Computed properties of Hf4ZrTiN6 (C2/m)

This crystal was derived from Hf2ZrN3 (Immm; itself made from HfN by substitution) by replacing 50% of the Zr by Ti in an ordered pattern.

Method
Quantum ESPRESSO relaxed the cell in PBEsol, with GBRV 1.5 ultrasoft PBEsol pseudopotentials, cutoffs of 45 Ry for the orbitals and 360 Ry for the density, and Gaussian smearing of 0.1 eV. A copy was also relaxed with the machine-learned potential PET-OMat-S.

Computing times, on virtual CPUs of a shared server
Method | k-points | One run
PBEsol (Quantum ESPRESSO) | 7×6×7 | 3.4 min on 8 CPUs
PET-OMat-S | n/a | under 1 s on 1 CPU
One run is the wall time to compute the 12-atom cell from scratch, at fixed geometry with those k-points, plus any analysis of its bands, orbitals and charges, which differs between methods.

The density of states is a broadened average over interpolated bands, and can be 20% or more from the value at the Fermi level itself.

Structure
The crystal is monoclinic (C2/m). Its primitive cell in extended XYZ format, in Å:
12
Lattice="3.1618 4.4608 0 -3.1592 4.459 0 -1.5809 -2.2304 4.7456" pbc="T T T"
N -0.029 2.23 1.598
N 0.032 6.69 1.598
N -1.61 0 3.148
N -1.549 4.459 3.148
N 1.584 4.512 0
N -1.582 4.408 0
Ti -1.58 2.229 0
Zr 1.581 2.23 0
Hf 0.001 4.46 1.569
Hf 0 0 1.559
Hf 1.581 2.23 3.186
Hf -1.58 2.229 3.177

Properties
Property | Method and value
Formation energy (eV/atom) | PBEsol gives −1.947, PET-OMat-S gives −1.800
Volume per atom (Å³) | PBEsol gives 11.15, PET-OMat-S gives 11.45
Bulk modulus (GPa) | PET-OMat-S gives 247
Density of states within 0.4 eV of E_F (states/eV per atom) | PBEsol gives 0.33

It has no band gap in PBEsol, and the states at the Fermi level are mainly Hf d and Ti d.

Stability
At 0 K, PET-OMat-S finds no imaginary vibration at the zone centre. Its PBEsol energy of mixing from Hf2ZrN3 and Hf2TiN3 in the Immm structure is +4 meV/atom.